Relaxed structures: SnGe5Si2

Biaxial strain was applied to SnGe5Si2 in the (001) plane. Positive strain is tensile. The atoms and the rest of the lattice relaxed, so that the only stress is the imposed one.

SnGe5Si2 (Cmm2), relaxed in r2SCAN (our DFT code):
{"group": "Cmm2", "cell": {"a": 8.091, "b": 8.11, "c": 5.728}, "sites": [["Ge", "2a", 0, 0, 0.2552], ["Ge", "4c", 0.25, 0.25, 0.7447], ["Ge", "4d", 0.2419, 0, 0.9913], ["Si", "4e", 0, 0.2409, 0.5085], ["Sn", "2b", 0, 0.5, 0.2558]]}

SnGe5Si2 (Cmm2), relaxed in PBEsol (our DFT code):
{"group": "Cmm2", "cell": {"a": 8.079, "b": 8.102, "c": 5.722}, "sites": [["Ge", "2a", 0, 0, 0.7447], ["Ge", "4c", 0.25, 0.25, 0.2554], ["Ge", "4d", 0.2418, 0, 0.0089], ["Si", "4e", 0, 0.2408, 0.4914], ["Sn", "2b", 0, 0.5, 0.7437]]}

SnGe5Si2 (Cmm2), relaxed in LDA (VASP):
{"group": "Cmm2", "cell": {"a": 8.053, "b": 8.079, "c": 5.704}, "sites": [["Ge", "2a", 0, 0, 0.7447], ["Ge", "4c", 0.25, 0.25, 0.2553], ["Ge", "4d", 0.2419, 0, 0.0089], ["Si", "4e", 0, 0.2407, 0.4914], ["Sn", "2b", 0, 0.5, 0.7442]]}

SnGe5Si2 (Cmm2), relaxed in vdW-DF2 (VASP):
{"group": "Cmm2", "cell": {"a": 8.414, "b": 8.448, "c": 5.976}, "sites": [["Ge", "2a", 0, 0, 0.7423], ["Ge", "4c", 0.25, 0.25, 0.257], ["Ge", "4d", 0.2426, 0, 0.0082], ["Si", "4e", 0, 0.2416, 0.4924], ["Sn", "2b", 0, 0.5, 0.7425]]}

SnGe5Si2 (Cmm2), relaxed in TPSS (VASP):
{"group": "Cmm2", "cell": {"a": 8.164, "b": 8.194, "c": 5.787}, "sites": [["Ge", "2a", 0, 0, 0.7437], ["Ge", "4c", 0.25, 0.25, 0.2559], ["Ge", "4d", 0.2421, 0, 0.0086], ["Si", "4e", 0, 0.2411, 0.4917], ["Sn", "2b", 0, 0.5, 0.7438]]}

SnGe5Si2 (Cmm2), relaxed in HSE06 (our DFT code):
{"group": "Cmm2", "cell": {"a": 8.097, "b": 8.115, "c": 5.733}, "sites": [["Ge", "2a", 0, 0, 0.7447], ["Ge", "4c", 0.25, 0.25, 0.2554], ["Ge", "4d", 0.242, 0, 0.0086], ["Si", "4e", 0, 0.2412, 0.4917], ["Sn", "2b", 0, 0.5, 0.7441]]}

SnGe5Si2 (Cmm2), relaxed in HISS+SOC (our DFT code):
{"group": "Cmm2", "cell": {"a": 8.045, "b": 8.06, "c": 5.694}, "sites": [["Ge", "2a", 0, 0, 0.255], ["Ge", "4c", 0.25, 0.25, 0.745], ["Ge", "4d", 0.2419, 0, 0.9915], ["Si", "4e", 0, 0.2413, 0.5083], ["Sn", "2b", 0, 0.5, 0.2553]]}

SnGe5Si2 (Cmm2), +1.5% biaxial strain in the (001) plane, relaxed in r2SCAN (our DFT code):
{"group": "Cmm2", "cell": {"a": 8.212, "b": 8.232, "c": 5.665}, "sites": [["Ge", "2a", 0, 0, 0.2554], ["Ge", "4c", 0.25, 0.25, 0.7446], ["Ge", "4d", 0.2419, 0, 0.9914], ["Si", "4e", 0, 0.2411, 0.5083], ["Sn", "2b", 0, 0.5, 0.2558]]}

SnGe5Si2 (Cmm2), +1.5% biaxial strain in the (001) plane, relaxed in PBEsol (our DFT code):
{"group": "Cmm2", "cell": {"a": 8.2, "b": 8.224, "c": 5.652}, "sites": [["Ge", "2a", 0, 0, 0.7444], ["Ge", "4c", 0.25, 0.25, 0.2555], ["Ge", "4d", 0.2418, 0, 0.0088], ["Si", "4e", 0, 0.241, 0.4916], ["Sn", "2b", 0, 0.5, 0.7438]]}

SnGe5Si2 (Cmm2), +1.5% biaxial strain in the (001) plane, relaxed in LDA (VASP):
{"group": "Cmm2", "cell": {"a": 8.174, "b": 8.2, "c": 5.632}, "sites": [["Ge", "2a", 0, 0, 0.2555], ["Ge", "4c", 0.25, 0.25, 0.7447], ["Ge", "4d", 0.2419, 0, 0.9912], ["Si", "4e", 0, 0.2409, 0.5085], ["Sn", "2b", 0, 0.5, 0.2558]]}

SnGe5Si2 (Cmm2), +1.5% biaxial strain in the (001) plane, relaxed in vdW-DF2 (VASP):
{"group": "Cmm2", "cell": {"a": 8.541, "b": 8.575, "c": 5.917}, "sites": [["Ge", "2a", 0, 0, 0.7422], ["Ge", "4c", 0.25, 0.25, 0.2569], ["Ge", "4d", 0.2426, 0, 0.0081], ["Si", "4e", 0, 0.2417, 0.4926], ["Sn", "2b", 0, 0.5, 0.7426]]}

SnGe5Si2 (Cmm2), +1.5% biaxial strain in the (001) plane, relaxed in HSE06 (our DFT code):
{"group": "Cmm2", "cell": {"a": 8.218, "b": 8.237, "c": 5.669}, "sites": [["Ge", "2a", 0, 0, 0.7445], ["Ge", "4c", 0.25, 0.25, 0.2554], ["Ge", "4d", 0.242, 0, 0.0084], ["Si", "4e", 0, 0.2413, 0.4918], ["Sn", "2b", 0, 0.5, 0.7441]]}

SnGe5Si2 (Cmm2), +1.5% biaxial strain in the (001) plane, relaxed in HISS+SOC (our DFT code):
{"group": "Cmm2", "cell": {"a": 8.164, "b": 8.181, "c": 5.633}, "sites": [["Ge", "2a", 0, 0, 0.7449], ["Ge", "4c", 0.25, 0.25, 0.2551], ["Ge", "4d", 0.2421, 0, 0.0083], ["Si", "4e", 0, 0.2414, 0.4919], ["Sn", "2b", 0, 0.5, 0.7445]]}

SnGe5Si2 (Cmm2), +3% biaxial strain in the (001) plane, relaxed in r2SCAN (our DFT code):
{"group": "Cmm2", "cell": {"a": 8.333, "b": 8.354, "c": 5.601}, "sites": [["Ge", "2a", 0, 0, 0.2556], ["Ge", "4c", 0.25, 0.25, 0.7446], ["Ge", "4d", 0.2419, 0, 0.9915], ["Si", "4e", 0, 0.2412, 0.5082], ["Sn", "2b", 0, 0.5, 0.2558]]}

SnGe5Si2 (Cmm2), +3% biaxial strain in the (001) plane, relaxed in PBEsol (our DFT code):
{"group": "Cmm2", "cell": {"a": 8.321, "b": 8.345, "c": 5.581}, "sites": [["Ge", "2a", 0, 0, 0.2558], ["Ge", "4c", 0.25, 0.25, 0.7444], ["Ge", "4d", 0.2419, 0, 0.9912], ["Si", "4e", 0, 0.2411, 0.5083], ["Sn", "2b", 0, 0.5, 0.2563]]}

SnGe5Si2 (Cmm2), +3% biaxial strain in the (001) plane, relaxed in LDA (VASP):
{"group": "Cmm2", "cell": {"a": 8.294, "b": 8.321, "c": 5.559}, "sites": [["Ge", "2a", 0, 0, 0.7443], ["Ge", "4c", 0.25, 0.25, 0.2554], ["Ge", "4d", 0.2419, 0, 0.0088], ["Si", "4e", 0, 0.241, 0.4916], ["Sn", "2b", 0, 0.5, 0.7441]]}

SnGe5Si2 (Cmm2), +3% biaxial strain in the (001) plane, relaxed in vdW-DF2 (VASP):
{"group": "Cmm2", "cell": {"a": 8.667, "b": 8.701, "c": 5.858}, "sites": [["Ge", "2a", 0, 0, 0.2578], ["Ge", "4c", 0.25, 0.25, 0.7431], ["Ge", "4d", 0.2426, 0, 0.9921], ["Si", "4e", 0, 0.2418, 0.5073], ["Sn", "2b", 0, 0.5, 0.2573]]}

SnGe5Si2 (Cmm2), +3% biaxial strain in the (001) plane, relaxed in HSE06 (our DFT code):
{"group": "Cmm2", "cell": {"a": 8.34, "b": 8.358, "c": 5.605}, "sites": [["Ge", "2a", 0, 0, 0.7443], ["Ge", "4c", 0.25, 0.25, 0.2555], ["Ge", "4d", 0.2421, 0, 0.0083], ["Si", "4e", 0, 0.2415, 0.492], ["Sn", "2b", 0, 0.5, 0.7441]]}

SnGe5Si2 (Cmm2), +3% biaxial strain in the (001) plane, relaxed in HISS+SOC (our DFT code):
{"group": "Cmm2", "cell": {"a": 8.285, "b": 8.302, "c": 5.571}, "sites": [["Ge", "2a", 0, 0, 0.2552], ["Ge", "4c", 0.25, 0.25, 0.7449], ["Ge", "4d", 0.2421, 0, 0.9918], ["Si", "4e", 0, 0.2415, 0.508], ["Sn", "2b", 0, 0.5, 0.2555]]}

SnGe5Si2 (Cmm2), +4.5% biaxial strain in the (001) plane, relaxed in r2SCAN (our DFT code):
{"group": "Cmm2", "cell": {"a": 8.455, "b": 8.475, "c": 5.536}, "sites": [["Ge", "2a", 0, 0, 0.7443], ["Ge", "4c", 0.25, 0.25, 0.2555], ["Ge", "4d", 0.242, 0, 0.0084], ["Si", "4e", 0, 0.2413, 0.492], ["Sn", "2b", 0, 0.5, 0.744]]}

SnGe5Si2 (Cmm2), +4.5% biaxial strain in the (001) plane, relaxed in PBEsol (our DFT code):
{"group": "Cmm2", "cell": {"a": 8.443, "b": 8.467, "c": 5.505}, "sites": [["Ge", "2a", 0, 0, 0.744], ["Ge", "4c", 0.25, 0.25, 0.2557], ["Ge", "4d", 0.2419, 0, 0.0088], ["Si", "4e", 0, 0.2412, 0.4917], ["Sn", "2b", 0, 0.5, 0.7436]]}

SnGe5Si2 (Cmm2), +4.5% biaxial strain in the (001) plane, relaxed in LDA (VASP):
{"group": "Cmm2", "cell": {"a": 8.415, "b": 8.442, "c": 5.479}, "sites": [["Ge", "2a", 0, 0, 0.2559], ["Ge", "4c", 0.25, 0.25, 0.7445], ["Ge", "4d", 0.242, 0, 0.9912], ["Si", "4e", 0, 0.2411, 0.5084], ["Sn", "2b", 0, 0.5, 0.256]]}

SnGe5Si2 (Cmm2), +4.5% biaxial strain in the (001) plane, relaxed in vdW-DF2 (VASP):
{"group": "Cmm2", "cell": {"a": 8.793, "b": 8.828, "c": 5.798}, "sites": [["Ge", "2a", 0, 0, 0.7421], ["Ge", "4c", 0.25, 0.25, 0.2569], ["Ge", "4d", 0.2426, 0, 0.0078], ["Si", "4e", 0, 0.242, 0.4928], ["Sn", "2b", 0, 0.5, 0.7429]]}

SnGe5Si2 (Cmm2), +4.5% biaxial strain in the (001) plane, relaxed in TPSS (VASP):
{"group": "Cmm2", "cell": {"a": 8.532, "b": 8.562, "c": 5.58}, "sites": [["Ge", "2a", 0, 0, 0.2567], ["Ge", "4c", 0.25, 0.25, 0.744], ["Ge", "4d", 0.2423, 0, 0.9916], ["Si", "4e", 0, 0.2414, 0.5079], ["Sn", "2b", 0, 0.5, 0.2564]]}

SnGe5Si2 (Cmm2), +4.5% biaxial strain in the (001) plane, relaxed in HSE06 (our DFT code):
{"group": "Cmm2", "cell": {"a": 8.461, "b": 8.48, "c": 5.54}, "sites": [["Ge", "2a", 0, 0, 0.2558], ["Ge", "4c", 0.25, 0.25, 0.7444], ["Ge", "4d", 0.2422, 0, 0.9918], ["Si", "4e", 0, 0.2416, 0.5079], ["Sn", "2b", 0, 0.5, 0.256]]}

SnGe5Si2 (Cmm2), +4.5% biaxial strain in the (001) plane, relaxed in HISS+SOC (our DFT code):
{"group": "Cmm2", "cell": {"a": 8.406, "b": 8.423, "c": 5.508}, "sites": [["Ge", "2a", 0, 0, 0.2554], ["Ge", "4c", 0.25, 0.25, 0.7448], ["Ge", "4d", 0.2422, 0, 0.992], ["Si", "4e", 0, 0.2416, 0.5078], ["Sn", "2b", 0, 0.5, 0.2556]]}

SnGe5Si2 (Cmm2), +4.5% biaxial strain in the (001) plane, other dimensions held, relaxed in r2SCAN (our DFT code):
{"group": "Cmm2", "cell": {"a": 8.455, "b": 8.475, "c": 5.728}, "sites": [["Ge", "2a", 0, 0, 0.7444], ["Ge", "4c", 0.25, 0.25, 0.2553], ["Ge", "4d", 0.2423, 0, 0.0081], ["Si", "4e", 0, 0.2415, 0.4922], ["Sn", "2b", 0, 0.5, 0.7444]]}

SnGe5Si2 (Cmm2), +4.5% biaxial strain in the (001) plane, other dimensions held, relaxed in PBEsol (our DFT code):
{"group": "Cmm2", "cell": {"a": 8.443, "b": 8.467, "c": 5.722}, "sites": [["Ge", "2a", 0, 0, 0.7442], ["Ge", "4c", 0.25, 0.25, 0.2554], ["Ge", "4d", 0.2422, 0, 0.0084], ["Si", "4e", 0, 0.2414, 0.4921], ["Sn", "2b", 0, 0.5, 0.744]]}

SnGe5Si2 (Cmm2), +4.5% biaxial strain in the (001) plane, other dimensions held, relaxed in LDA (VASP):
{"group": "Cmm2", "cell": {"a": 8.415, "b": 8.442, "c": 5.704}, "sites": [["Ge", "2a", 0, 0, 0.2557], ["Ge", "4c", 0.25, 0.25, 0.7448], ["Ge", "4d", 0.2423, 0, 0.9917], ["Si", "4e", 0, 0.2414, 0.508], ["Sn", "2b", 0, 0.5, 0.2556]]}

SnGe5Si2 (Cmm2), +4.5% biaxial strain in the (001) plane, other dimensions held, relaxed in vdW-DF2 (VASP):
{"group": "Cmm2", "cell": {"a": 8.793, "b": 8.828, "c": 5.975}, "sites": [["Ge", "2a", 0, 0, 0.7421], ["Ge", "4c", 0.25, 0.25, 0.2569], ["Ge", "4d", 0.2428, 0, 0.0077], ["Si", "4e", 0, 0.2421, 0.493], ["Sn", "2b", 0, 0.5, 0.7429]]}

SnGe5Si2 (Cmm2), +4.5% biaxial strain in the (001) plane, other dimensions held, relaxed in HSE06 (our DFT code):
{"group": "Cmm2", "cell": {"a": 8.461, "b": 8.48, "c": 5.733}, "sites": [["Ge", "2a", 0, 0, 0.2557], ["Ge", "4c", 0.25, 0.25, 0.7446], ["Ge", "4d", 0.2424, 0, 0.9921], ["Si", "4e", 0, 0.2418, 0.5076], ["Sn", "2b", 0, 0.5, 0.2557]]}

SnGe5Si2 (Cmm2), +4.5% biaxial strain in the (001) plane, other dimensions held, relaxed in HISS+SOC (our DFT code):
{"group": "Cmm2", "cell": {"a": 8.406, "b": 8.423, "c": 5.695}, "sites": [["Ge", "2a", 0, 0, 0.2552], ["Ge", "4c", 0.25, 0.25, 0.7449], ["Ge", "4d", 0.2425, 0, 0.9922], ["Si", "4e", 0, 0.2419, 0.5076], ["Sn", "2b", 0, 0.5, 0.2553]]}
